Crystal record: MgRuIn (Pmmm)

This crystal was derived from MgRuGa (Pmmm) by replacing Ga by In.

Structure relaxed by r2SCAN in our DFT code. Relaxed separately: the hybrid HSE06 (our DFT code), PBEsol (our DFT code) and the machine-learned potential PET-OMat-S.

Computing times, on virtual CPUs of a shared AMD EPYC server
Method | k-points | One run
r2SCAN (our DFT code) | 13×10×8 | 36 s on 1 CPU
r2SCAN (VASP) | 13×10×8 | not given
PBEsol (our DFT code) | 13×10×8 | 26 s on 1 CPU
r2SCAN+SOC (VASP) | 13×10×8 | not given
SCAN (VASP) | 13×10×8 | not given
r2SCAN-L (VASP) | 13×10×8 | not given
HSE06 (our DFT code) | 11×8×7 | 26 s on 4 CPUs
HISS (our DFT code) | 11×8×7 | 31 s on 4 CPUs
PET-OMat-S | n/a | under 1 s on 1 CPU
PBEsol+DMFT (w2dynamics) | 16×10×10 | not given
One run is the wall time to compute the 3-atom cell from scratch, at fixed geometry with those k-points, plus any analysis of its bands, orbitals and charges, which differs between methods. DMFT's k-points and times are for primitive cells, which can have fewer atoms, and one run covers its bands and all the iterations of its loop.

The Fermi velocity is from interpolated bands, which at times puts it 10 to 20% too low. HSE06 tends to make a metal's bands too wide and its moments too large, so a GGA is often nearer to measurement. The density of states is a broadened average over interpolated bands, and can be 20% or more from the value at the Fermi level itself.

data_MgRuIn
_symmetry_space_group_name_H-M 'Pmmm'
_symmetry_Int_Tables_number 47
_cell_length_a 3.024
_cell_length_b 4.477
_cell_length_c 4.514
_cell_angle_alpha 90
_cell_angle_beta 90
_cell_angle_gamma 90
loop_
_atom_site_label
_atom_site_fract_x
_atom_site_fract_y
_atom_site_fract_z
Mg1 0 0 0
In1 0 0.5 0.5
Ru1 0.5 0 0.5

At 0 K, r2SCAN finds no imaginary vibration at the zone centre, though PET-OMat-S finds a vibration that is very soft or unstable.

Property | r2SCAN | HSE06 | PBEsol | PET-OMat-S
Formation energy (eV/atom) | −0.090 | −0.118 | −0.011 | −0.043
Volume per atom (Å³) | 20.37 | 20.14 | 20.14 | 20.96
Bulk modulus (GPa) | n/a | 96 | 95 | 81
Density of states at E_F (states/eV per atom) | 0.66 | 0.41 | 0.70 | n/a
Shear modulus (GPa) | n/a | 50 | 49 | 40
Debye temperature from elasticity (K) | n/a | 336 | 332 | 303
Highest phonon at Γ (cm⁻¹) | 310 | 310 | 313 | 296
Mean Fermi velocity (10⁵ m/s) | 4.4 | 6.7 | 4.1 | n/a

It has no band gap in r2SCAN, and the states at the Fermi level are mainly Ru d. It has none in HSE06 or HISS either. Dynamical mean-field theory (PBEsol+DMFT in w2dynamics; U = 4.7 eV and J = 0.62 eV on Ru d) describes the paramagnet at 600 K. Such results depend on U and J. The paramagnet is a Fermi liquid. It has a mass enhancement of 1.3 and no large unscreened d moment.